Relaxed structures: ScAs3Se4Te2

In ScAs3Se4Te2, a fraction x of the As atoms was replaced by Bi. Every composition used one cell of 10 atoms with 3 of these sites, and the atoms and the lattice relaxed.

ScBiAs2Se4Te2 (Cm), relaxed in rVV10:
{"group": "Cm", "cell": {"a": 19.634, "b": 4.029, "c": 7.117, "beta": 96.43}, "sites": [["As", "2a", 0.1151, 0.5, 0.1957], ["As", "2a", 0.4159, 0, 0.8073], ["Bi", "2a", 0.41, 0.5, 0.2991], ["Sc", "2a", 0.0872, 0, 0.7062], ["Se", "2a", 0.0068, 0, 0.985], ["Se", "2a", 0.0123, 0.5, 0.5253], ["Se", "2a", 0.333, 0, 0.0849], ["Se", "2a", 0.3378, 0.5, 0.635], ["Te", "2a", 0.1828, 0.5, 0.8875], ["Te", "2a", 0.1866, 0, 0.4031]]}

ScBi2AsSe4Te2 (Cm), relaxed in rVV10 (doubtful: two programs disagree under rVV10):
{"group": "Cm", "cell": {"a": 19.604, "b": 4.116, "c": 7.278, "beta": 96.45}, "sites": [["As", "2a", 0.0873, 0.5, 0.1971], ["Bi", "2a", 0.0902, 0, 0.7026], ["Bi", "2a", 0.3915, 0, 0.7997], ["Sc", "2a", 0.4087, 0.5, 0.2954], ["Se", "2a", 0.1613, 0, 0.3684], ["Se", "2a", 0.1663, 0.5, 0.9116], ["Se", "2a", 0.4891, 0, 0.4667], ["Se", "2a", 0.4963, 0.5, 0.0263], ["Te", "2a", 0.3069, 0.5, 0.5763], ["Te", "2a", 0.3151, 0, 0.1269]]}

ScBi3Se4Te2 (Cm), relaxed in rVV10:
{"group": "Cm", "cell": {"a": 19.866, "b": 4.208, "c": 7.434, "beta": 96.51}, "sites": [["Bi", "2a", 0.1108, 0.5, 0.1998], ["Bi", "2a", 0.4086, 0.5, 0.3023], ["Bi", "2a", 0.4128, 0, 0.8], ["Sc", "2a", 0.0922, 0, 0.7054], ["Se", "2a", 0.01, 0, 0.9795], ["Se", "2a", 0.0154, 0.5, 0.5285], ["Se", "2a", 0.3316, 0.5, 0.6037], ["Se", "2a", 0.3317, 0, 0.1155], ["Te", "2a", 0.1844, 0.5, 0.8719], ["Te", "2a", 0.1898, 0, 0.4224]]}
